Relaxed structures: Bi3AlSe6

In Bi3AlSe6, every Se atom was replaced by S or Te. Each began in the structure of Bi3AlSe6, and the atoms and the lattice relaxed within its symmetry.

Bi3AlS6 (R3m), relaxed in rVV10 (our DFT code):
{"group": "R3m", "cell": {"a": 3.929, "c": 55.585}, "sites": [["Al", "3a", 0, 0, 0.6007], ["Bi", "3a", 0, 0, 0.1014], ["Bi", "3a", 0, 0, 0.5049], ["Bi", "3a", 0, 0, 0.9979], ["S", "3a", 0, 0, 0.1991], ["S", "3a", 0, 0, 0.2952], ["S", "3a", 0, 0, 0.407], ["S", "3a", 0, 0, 0.6919], ["S", "3a", 0, 0, 0.8029], ["S", "3a", 0, 0, 0.9164]]}

Bi3AlTe6 (R3m), relaxed in rVV10 (our DFT code):
{"group": "R3m", "cell": {"a": 4.369, "c": 61.858}, "sites": [["Al", "3a", 0, 0, 0.6013], ["Bi", "3a", 0, 0, 0.1019], ["Bi", "3a", 0, 0, 0.5039], ["Bi", "3a", 0, 0, 0.9985], ["Te", "3a", 0, 0, 0.1994], ["Te", "3a", 0, 0, 0.2965], ["Te", "3a", 0, 0, 0.4061], ["Te", "3a", 0, 0, 0.694], ["Te", "3a", 0, 0, 0.8025], ["Te", "3a", 0, 0, 0.9133]]}

Bi3AlTe6 (R3m), relaxed in LDA (CP2K):
{"group": "R3m", "cell": {"a": 4.252, "c": 59.865}, "sites": [["Al", "3a", 0, 0, 0.6017], ["Bi", "3a", 0, 0, 0.1018], ["Bi", "3a", 0, 0, 0.5039], ["Bi", "3a", 0, 0, 0.9987], ["Te", "3a", 0, 0, 0.1999], ["Te", "3a", 0, 0, 0.2963], ["Te", "3a", 0, 0, 0.4053], ["Te", "3a", 0, 0, 0.6947], ["Te", "3a", 0, 0, 0.8022], ["Te", "3a", 0, 0, 0.9129]]}

Bi3AlS6 (R3m), held on the lattice of Bi3AlSe6, relaxed in r2SCAN+D3(BJ) (our DFT code):
{"group": "R3m", "cell": {"a": 4.002, "c": 58.372}, "sites": [["Al", "3a", 0, 0, 0.6044], ["Bi", "3a", 0, 0, 0.1029], ["Bi", "3a", 0, 0, 0.501], ["Bi", "3a", 0, 0, 0.9966], ["S", "3a", 0, 0, 0.1923], ["S", "3a", 0, 0, 0.2972], ["S", "3a", 0, 0, 0.4115], ["S", "3a", 0, 0, 0.6877], ["S", "3a", 0, 0, 0.8018], ["S", "3a", 0, 0, 0.9221]]}

Bi3AlS6 (R3m), held on the lattice of Bi3AlSe6, relaxed in rVV10 (our DFT code):
{"group": "R3m", "cell": {"a": 4.093, "c": 57.832}, "sites": [["Al", "3a", 0, 0, 0.6035], ["Bi", "3a", 0, 0, 0.1021], ["Bi", "3a", 0, 0, 0.5018], ["Bi", "3a", 0, 0, 0.9974], ["S", "3a", 0, 0, 0.1937], ["S", "3a", 0, 0, 0.2971], ["S", "3a", 0, 0, 0.4101], ["S", "3a", 0, 0, 0.6891], ["S", "3a", 0, 0, 0.8019], ["S", "3a", 0, 0, 0.9208]]}
